Relaxed structures: InCu3O2

In InCu3O2, every Cu atom was replaced by Na or Ag. Each began in the structure of InCu3O2, and the atoms and the lattice relaxed within its symmetry.

InCu3O2 (Cmme), unstable to distortion according to a learned potential, relaxed in PBEsol (Quantum ESPRESSO):
{"group": "Cmme", "cell": {"a": 5.964, "b": 6.075, "c": 9.753}, "sites": [["Cu", "4c", 0, 0, 0], ["Cu", "8n", 0.2422, 0.25, 0.2068], ["In", "4d", 0, 0, 0.5], ["O", "4g", 0, 0.25, 0.3162], ["O", "4g", 0, 0.25, 0.8944]]}

InNa3O2 (Pmmm), unstable to distortion according to a learned potential, relaxed in LDA (SIESTA):
{"group": "Pmmm", "cell": {"a": 3.301, "b": 4.388, "c": 6.738}, "sites": [["In", "1c", 0, 0, 0.5], ["Na", "1a", 0, 0, 0], ["Na", "2t", 0.5, 0.5, 0.2392], ["O", "1e", 0, 0.5, 0], ["O", "1g", 0, 0.5, 0.5]]}

InAg3O2 (Cmme), unstable to distortion according to a learned potential, relaxed in PBEsol (Quantum ESPRESSO):
{"group": "Cmme", "cell": {"a": 6.145, "b": 8.046, "c": 8.704}, "sites": [["Ag", "4c", 0, 0, 0], ["Ag", "8n", 0.2468, 0.25, 0.7717], ["In", "4d", 0, 0, 0.5], ["O", "4g", 0, 0.25, 0.382], ["O", "4g", 0, 0.25, 0.9319]]}
